Relaxed structures: In5Ga2PAs6

Biaxial strain was applied to In5Ga2PAs6 in the (0001) plane. Positive strain is tensile. Indices refer to the conventional cell of the ordered crystal (R3m). The atoms and the rest of the lattice relaxed, so that the only stress is the imposed one.

In5Ga2PAs6 (R3m), -1.5% biaxial strain in the (0001) plane, relaxed in PBEsol (VASP):
{"group": "R3m", "cell": {"a": 4.137, "c": 72.803}, "sites": [["As", "3a", 0, 0, 0.0035], ["As", "3a", 0, 0, 0.1416], ["As", "3a", 0, 0, 0.2874], ["As", "3a", 0, 0, 0.4252], ["As", "3a", 0, 0, 0.7142], ["As", "3a", 0, 0, 0.8577], ["Ga", "3a", 0, 0, 0.0371], ["Ga", "3a", 0, 0, 0.748], ["In", "3a", 0, 0, 0.1775], ["In", "3a", 0, 0, 0.3233], ["In", "3a", 0, 0, 0.4613], ["In", "3a", 0, 0, 0.6072], ["In", "3a", 0, 0, 0.8938], ["P", "3a", 0, 0, 0.5723]]}

In5Ga2PAs6 (R3m), -0.75% biaxial strain in the (0001) plane, relaxed in PBEsol (VASP):
{"group": "R3m", "cell": {"a": 4.169, "c": 72.474}, "sites": [["As", "3a", 0, 0, 0.1424], ["As", "3a", 0, 0, 0.2859], ["As", "3a", 0, 0, 0.5749], ["As", "3a", 0, 0, 0.7128], ["As", "3a", 0, 0, 0.8585], ["As", "3a", 0, 0, 0.9967], ["Ga", "3a", 0, 0, 0.2519], ["Ga", "3a", 0, 0, 0.9629], ["In", "3a", 0, 0, 0.1061], ["In", "3a", 0, 0, 0.3927], ["In", "3a", 0, 0, 0.5385], ["In", "3a", 0, 0, 0.6766], ["In", "3a", 0, 0, 0.8223], ["P", "3a", 0, 0, 0.4278]]}

In5Ga2PAs6 (R3m), +0.75% biaxial strain in the (0001) plane, relaxed in PBEsol (VASP):
{"group": "R3m", "cell": {"a": 4.232, "c": 71.843}, "sites": [["As", "3a", 0, 0, 0.003], ["As", "3a", 0, 0, 0.1413], ["As", "3a", 0, 0, 0.287], ["As", "3a", 0, 0, 0.425], ["As", "3a", 0, 0, 0.714], ["As", "3a", 0, 0, 0.8574], ["Ga", "3a", 0, 0, 0.0372], ["Ga", "3a", 0, 0, 0.7482], ["In", "3a", 0, 0, 0.1779], ["In", "3a", 0, 0, 0.3236], ["In", "3a", 0, 0, 0.4618], ["In", "3a", 0, 0, 0.6075], ["In", "3a", 0, 0, 0.8941], ["P", "3a", 0, 0, 0.572]]}

In5Ga2PAs6 (R3m), +1.5% biaxial strain in the (0001) plane, relaxed in PBEsol (VASP):
{"group": "R3m", "cell": {"a": 4.263, "c": 71.54}, "sites": [["As", "3a", 0, 0, 0.1427], ["As", "3a", 0, 0, 0.2861], ["As", "3a", 0, 0, 0.575], ["As", "3a", 0, 0, 0.7131], ["As", "3a", 0, 0, 0.8587], ["As", "3a", 0, 0, 0.9971], ["Ga", "3a", 0, 0, 0.2517], ["Ga", "3a", 0, 0, 0.9628], ["In", "3a", 0, 0, 0.1058], ["In", "3a", 0, 0, 0.3925], ["In", "3a", 0, 0, 0.5381], ["In", "3a", 0, 0, 0.6764], ["In", "3a", 0, 0, 0.822], ["P", "3a", 0, 0, 0.4281]]}

In5Ga2PAs6 (R3m), +1.5% biaxial strain in the (0001) plane, other dimensions held, relaxed in PBEsol (VASP):
{"group": "R3m", "cell": {"a": 4.263, "c": 72.153}, "sites": [["As", "3a", 0, 0, 0.1426], ["As", "3a", 0, 0, 0.286], ["As", "3a", 0, 0, 0.5749], ["As", "3a", 0, 0, 0.7131], ["As", "3a", 0, 0, 0.8586], ["As", "3a", 0, 0, 0.9971], ["Ga", "3a", 0, 0, 0.2518], ["Ga", "3a", 0, 0, 0.9629], ["In", "3a", 0, 0, 0.1059], ["In", "3a", 0, 0, 0.3925], ["In", "3a", 0, 0, 0.5381], ["In", "3a", 0, 0, 0.6764], ["In", "3a", 0, 0, 0.822], ["P", "3a", 0, 0, 0.428]]}
